Relaxed structures: RbKMg2BiSb

The Sb and Bi atoms of RbKMg2BiSb were arranged in different patterns on the sites that they share. All patterns used one cell of 24 atoms with 8 of these sites, and the atoms and the lattice relaxed.

RbKMg2BiSb (C2), relaxed in PBEsol (VASP):
{"group": "C2", "cell": {"a": 9.712, "b": 16.855, "c": 6.88, "beta": 134.87}, "sites": [["Bi", "2a", 0, 0.2785, 0], ["Bi", "2b", 0, 0.0757, 0.5], ["K", "2b", 0, 0.3484, 0.5], ["K", "2b", 0, 0.8472, 0.5], ["Mg", "4c", 0.2474, 0.6767, 0.4974], ["Mg", "4c", 0.2474, 0.6766, 0.9972], ["Rb", "2a", 0, 0.5007, 0], ["Rb", "2a", 0, 0.9984, 0], ["Sb", "2a", 0, 0.7743, 0], ["Sb", "2b", 0, 0.5795, 0.5]]}

RbKMg2BiSb (Pmm2), relaxed in PBEsol (VASP):
{"group": "Pmm2", "cell": {"a": 4.854, "b": 4.874, "c": 8.431}, "sites": [["Bi", "1c", 0.5, 0, 0.5544], ["K", "1b", 0, 0.5, 0.6976], ["Mg", "1a", 0, 0, 0.3501], ["Mg", "1d", 0.5, 0.5, 0.3502], ["Rb", "1c", 0.5, 0, 0.0009], ["Sb", "1b", 0, 0.5, 0.1563]]}
